Computed properties of Al3AsSb2 (P-3m1)

Al3AsSb2 was built from In3AsSb2 (P-3m1; itself made from InSb by substitution) by replacing In by Al.

The geometry is from r2SCAN (VASP, 450 eV cutoff) under symmetry constraints. Values from PBEsol (VASP) and the machine-learned potential PET-MAD-S 1.6 follow a separate relaxation.

Computing times, on virtual CPUs of a shared Intel Xeon server
Method | k-points | One run
r2SCAN (VASP) | 13×13×4 | not given
r2SCAN (GPAW) | 13×13×4 | 4.6 min on 6 CPUs
PBEsol (VASP) | 13×13×4 | not given
OFR2 (VASP) | 13×13×4 | not given
HSE06 (VASP) | 10×10×4 | not given
PET-MAD-S 1.6 | n/a | under 1 s on 1 CPU
One run is the wall time to compute the 6-atom cell from scratch, at fixed geometry with those k-points, plus any analysis of its bands, orbitals and charges, which differs between methods. HSE06 (VASP) takes its exact exchange from every second k-point along each axis.

The thermal expansion is from quasi-harmonic theory to first order, for the perfect crystal. Against 85 measured crystals, PBEsol's mean coefficient was typically 8% off in insulators and 12% in metals, mostly too low, and one time in ten a quarter off or more. The phonons were computed in supercells, with k-meshes of their own and a smearing of 0.3 eV. The heat capacity is that of harmonic phonons and any free electrons at the static lattice, with the work of expansion. Against 97 measured crystals, PBEsol's heat capacity was typically 1.5% off, and one time in ten 5% or more.

Property | Method and value
Formation energy (eV/atom) | r2SCAN gives −0.048, PBEsol gives −0.056, PET-MAD-S 1.6 gives −0.052
Volume per atom (Å³) | r2SCAN gives 21.67, PBEsol gives 21.39, PET-MAD-S 1.6 gives 21.72
Mean linear thermal expansion coefficient at 300 K (10⁻⁶/K) | PBEsol gives 15.9
Heat capacity at constant pressure at 300 K (J/(K·mol of atoms)) | PBEsol gives 24.7

It has no band gap in r2SCAN. It has none in HSE06 either.

At 0 K, PBEsol finds no imaginary vibration at the zone centre.

The crystal is trigonal (P-3m1). Its primitive cell in POSCAR format:
Al3AsSb2
1.0
3.8666 0 0
-1.9333 3.3486 0
0 0 10.0416
As Al Sb
1 3 2
Direct
0 0 0.5
0.6667 0.3333 0.6434
0.3333 0.6667 0.3566
0 0 0
0.6667 0.3333 0.1726
0.3333 0.6667 0.8274